Relaxed structures: Na2CaGeCl6

Biaxial strain was applied to Na2CaGeCl6 in the (0001) plane. Positive strain is tensile. Indices refer to the conventional cell of the ordered crystal (R3). The atoms and the rest of the lattice relaxed, so that the only stress is the imposed one.

Na2CaGeCl6 (R3), relaxed in vdW-DF-C09 (SIESTA):
{"group": "R3", "cell": {"a": 6.942, "c": 17.897}, "sites": [["Ca", "3a", 0, 0, 0.7961], ["Cl", "9b", 0.0106, 0.7074, 0.3943], ["Cl", "9b", 0.0132, 0.3084, 0.8956], ["Ge", "3a", 0, 0, 0.2979], ["Na", "3a", 0, 0, 0.0025], ["Na", "3a", 0, 0, 0.503]]}

Na2CaGeCl6 (R3), -0.75% biaxial strain in the (0001) plane, relaxed in r2SCAN (our DFT code):
{"group": "R3", "cell": {"a": 6.875, "c": 18.709}, "sites": [["Ca", "3a", 0, 0, 0.8006], ["Cl", "9b", 0.0127, 0.7038, 0.3941], ["Cl", "9b", 0.0156, 0.3677, 0.5623], ["Ge", "3a", 0, 0, 0.3023], ["Na", "3a", 0, 0, 0.4989], ["Na", "3a", 0, 0, 0.9979]]}

Na2CaGeCl6 (R3), -0.75% biaxial strain in the (0001) plane, relaxed in PBEsol (our DFT code):
{"group": "R3", "cell": {"a": 6.86, "c": 18.506}, "sites": [["Ca", "3a", 0, 0, 0.8003], ["Cl", "9b", 0.0156, 0.3723, 0.5618], ["Cl", "9b", 0.0173, 0.7087, 0.3936], ["Ge", "3a", 0, 0, 0.3021], ["Na", "3a", 0, 0, 0.501], ["Na", "3a", 0, 0, 0.9994]]}

Na2CaGeCl6 (R3), -0.75% biaxial strain in the (0001) plane, relaxed in vdW-DF-C09 (SIESTA):
{"group": "R3", "cell": {"a": 6.888, "c": 18.108}, "sites": [["Ca", "3a", 0, 0, 0.7968], ["Cl", "9b", 0.0089, 0.705, 0.3947], ["Cl", "9b", 0.0133, 0.3099, 0.8956], ["Ge", "3a", 0, 0, 0.2989], ["Na", "3a", 0, 0, 0.0006], ["Na", "3a", 0, 0, 0.5017]]}

Na2CaGeCl6 (R3), -1.5% biaxial strain in the (0001) plane, relaxed in r2SCAN (our DFT code):
{"group": "R3", "cell": {"a": 6.823, "c": 18.867}, "sites": [["Ca", "3a", 0, 0, 0.1988], ["Cl", "9b", 0.0327, 0.3478, 0.7708], ["Cl", "9b", 0.035, 0.678, 0.2722], ["Ge", "3a", 0, 0, 0.6974], ["Na", "3a", 0, 0, 0.0032], ["Na", "3a", 0, 0, 0.5023]]}

Na2CaGeCl6 (R3), -1.5% biaxial strain in the (0001) plane, relaxed in PBEsol (our DFT code):
{"group": "R3", "cell": {"a": 6.808, "c": 18.671}, "sites": [["Ca", "3a", 0, 0, 0.1992], ["Cl", "9b", 0.0375, 0.3479, 0.7714], ["Cl", "9b", 0.0399, 0.6826, 0.2728], ["Ge", "3a", 0, 0, 0.6974], ["Na", "3a", 0, 0, 0.0017], ["Na", "3a", 0, 0, 0.5002]]}

Na2CaGeCl6 (R3), -1.5% biaxial strain in the (0001) plane, relaxed in vdW-DF-C09 (SIESTA):
{"group": "R3", "cell": {"a": 6.836, "c": 18.3}, "sites": [["Ca", "3a", 0, 0, 0.7977], ["Cl", "9b", 0.0083, 0.7035, 0.3949], ["Cl", "9b", 0.0127, 0.3108, 0.8958], ["Ge", "3a", 0, 0, 0.2994], ["Na", "3a", 0, 0, 0.5003], ["Na", "3a", 0, 0, 0.9996]]}

Na2CaGeCl6 (R3), -2.25% biaxial strain in the (0001) plane, relaxed in r2SCAN (our DFT code):
{"group": "R3", "cell": {"a": 6.771, "c": 19.027}, "sites": [["Ca", "3a", 0, 0, 0.8017], ["Cl", "9b", 0.0101, 0.6995, 0.3947], ["Cl", "9b", 0.0133, 0.3643, 0.5627], ["Ge", "3a", 0, 0, 0.303], ["Na", "3a", 0, 0, 0.4965], ["Na", "3a", 0, 0, 0.9957]]}

Na2CaGeCl6 (R3), -2.25% biaxial strain in the (0001) plane, relaxed in PBEsol (our DFT code):
{"group": "R3", "cell": {"a": 6.756, "c": 18.837}, "sites": [["Ca", "3a", 0, 0, 0.1986], ["Cl", "9b", 0.0358, 0.3469, 0.7712], ["Cl", "9b", 0.0379, 0.6815, 0.2726], ["Ge", "3a", 0, 0, 0.697], ["Na", "3a", 0, 0, 0.0029], ["Na", "3a", 0, 0, 0.5014]]}

Na2CaGeCl6 (R3), -2.25% biaxial strain in the (0001) plane, relaxed in vdW-DF-C09 (SIESTA):
{"group": "R3", "cell": {"a": 6.784, "c": 18.501}, "sites": [["Ca", "3a", 0, 0, 0.2017], ["Cl", "9b", 0.0338, 0.3543, 0.7709], ["Cl", "9b", 0.0343, 0.6732, 0.2713], ["Ge", "3a", 0, 0, 0.6997], ["Na", "3a", 0, 0, 0.0022], ["Na", "3a", 0, 0, 0.5008]]}

Na2CaGeCl6 (R3), -2.25% biaxial strain in the (0001) plane, other dimensions held, relaxed in r2SCAN (our DFT code):
{"group": "R3", "cell": {"a": 6.771, "c": 18.55}, "sites": [["Ca", "3a", 0, 0, 0.8007], ["Cl", "9b", 0.0076, 0.6986, 0.3947], ["Cl", "9b", 0.0146, 0.3181, 0.896], ["Ge", "3a", 0, 0, 0.3022], ["Na", "3a", 0, 0, 0.4974], ["Na", "3a", 0, 0, 0.9964]]}

Na2CaGeCl6 (R3), -2.25% biaxial strain in the (0001) plane, other dimensions held, relaxed in PBEsol (our DFT code):
{"group": "R3", "cell": {"a": 6.756, "c": 18.339}, "sites": [["Ca", "3a", 0, 0, 0.1998], ["Cl", "9b", 0.0345, 0.3488, 0.7712], ["Cl", "9b", 0.0367, 0.6786, 0.2725], ["Ge", "3a", 0, 0, 0.6979], ["Na", "3a", 0, 0, 0.002], ["Na", "3a", 0, 0, 0.5005]]}

Na2CaGeCl6 (R3), -2.25% biaxial strain in the (0001) plane, other dimensions held, relaxed in vdW-DF-C09 (SIESTA):
{"group": "R3", "cell": {"a": 6.784, "c": 17.908}, "sites": [["Ca", "3a", 0, 0, 0.2035], ["Cl", "9b", 0.0328, 0.3578, 0.7706], ["Cl", "9b", 0.0342, 0.6707, 0.2713], ["Ge", "3a", 0, 0, 0.7016], ["Na", "3a", 0, 0, 0.0005], ["Na", "3a", 0, 0, 0.4997]]}
